Al4Se3Te3 (P2/m)

The starting structure is that of In2Se3 (C2/m), with In replaced by Al and half of the Se replaced by Te in one ordered arrangement.

VASP relaxed the cell in PBE+D3(BJ), with PBE PAW potentials (Al, Se, Te), a 370 eV cutoff, Gaussian smearing of 0.1 eV.

Computing times, on virtual CPUs of a shared server
Method | k-points | One run
PBE+D3(BJ) (VASP) | 9×5×4 | 2.9 min on 1 CPU
One run is the wall time to compute the 10-atom cell from scratch, at fixed geometry with those k-points, plus any analysis of its bands, orbitals and charges, which differs between methods.

A machine-learned potential finds that this structure, once disturbed, distorts and gains at least 13 meV per atom. The density of states is a broadened average over interpolated bands, and can be 20% or more from the value at the Fermi level itself.

The crystal is monoclinic, P2/m (No. 10), with a = 6.630 Å, b = 3.764 Å, c = 9.643 Å, β = 91.1°. Its sites are Al 2m (0.327, 0, 0.195), 2n (0.151, 1/2, 0.819); Se 1a (0, 0, 0), 2n (0.166, 1/2, 0.315); Te 2m (0.322, 0, 0.661), 1e (1/2, 1/2, 0).

Formation energy (eV/atom): PBE+D3(BJ) gives −0.531
Volume per atom (Å³): PBE+D3(BJ) gives 24.06
Density of states at E_F (states/eV per atom): PBE+D3(BJ) gives 0.18

It has no band gap in PBE+D3(BJ).